Relaxed structures: RhAgCuAl5

In RhAgCuAl5, every Cu atom was replaced by Ni or Pt. Each began in the structure of RhAgCuAl5, and the atoms and the lattice relaxed within its symmetry.

RhAgCuAl5 (P3m1), relaxed in MS-PBEl (VASP):
{"group": "P3m1", "cell": {"a": 4.271, "c": 7.91}, "sites": [["Ag", "1b", "1/3", "2/3", 0.2728], ["Al", "1a", 0, 0, 0.1969], ["Al", "1a", 0, 0, 0.8], ["Al", "1b", "1/3", "2/3", 0.6115], ["Al", "1c", "2/3", "1/3", 0.0397], ["Al", "1c", "2/3", "1/3", 0.4193], ["Cu", "1b", "1/3", "2/3", 0.93], ["Rh", "1c", "2/3", "1/3", 0.7299]]}

RhAgNiAl5 (P3m1), unstable to distortion according to a learned potential, relaxed in PBEsol (VASP):
{"group": "P3m1", "cell": {"a": 4.192, "c": 7.917}, "sites": [["Ag", "1b", "1/3", "2/3", 0.2752], ["Al", "1a", 0, 0, 0.1862], ["Al", "1a", 0, 0, 0.8104], ["Al", "1b", "1/3", "2/3", 0.615], ["Al", "1c", "2/3", "1/3", 0.0335], ["Al", "1c", "2/3", "1/3", 0.4194], ["Ni", "1b", "1/3", "2/3", 0.9326], ["Rh", "1c", "2/3", "1/3", 0.7276]]}

RhAgNiAl5 (P3m1), unstable to distortion according to a learned potential, relaxed in MS-PBEl (VASP):
{"group": "P3m1", "cell": {"a": 4.211, "c": 7.956}, "sites": [["Ag", "1b", "1/3", "2/3", 0.2742], ["Al", "1a", 0, 0, 0.1879], ["Al", "1a", 0, 0, 0.8111], ["Al", "1b", "1/3", "2/3", 0.6151], ["Al", "1c", "2/3", "1/3", 0.0329], ["Al", "1c", "2/3", "1/3", 0.4196], ["Ni", "1b", "1/3", "2/3", 0.9317], ["Rh", "1c", "2/3", "1/3", 0.7275]]}

RhAgPtAl5 (P3m1), unstable to distortion according to a learned potential, relaxed in PBEsol (VASP):
{"group": "P3m1", "cell": {"a": 4.246, "c": 8.043}, "sites": [["Ag", "1b", "1/3", "2/3", 0.2846], ["Al", "1a", 0, 0, 0.197], ["Al", "1a", 0, 0, 0.7967], ["Al", "1b", "1/3", "2/3", 0.6099], ["Al", "1c", "2/3", "1/3", 0.0343], ["Al", "1c", "2/3", "1/3", 0.4195], ["Pt", "1b", "1/3", "2/3", 0.9345], ["Rh", "1c", "2/3", "1/3", 0.7236]]}

RhAgPtAl5 (P3m1), unstable to distortion according to a learned potential, relaxed in MS-PBEl (VASP):
{"group": "P3m1", "cell": {"a": 4.262, "c": 8.072}, "sites": [["Ag", "1b", "1/3", "2/3", 0.2834], ["Al", "1a", 0, 0, 0.1967], ["Al", "1a", 0, 0, 0.8006], ["Al", "1b", "1/3", "2/3", 0.61], ["Al", "1c", "2/3", "1/3", 0.033], ["Al", "1c", "2/3", "1/3", 0.4193], ["Pt", "1b", "1/3", "2/3", 0.9335], ["Rh", "1c", "2/3", "1/3", 0.7234]]}
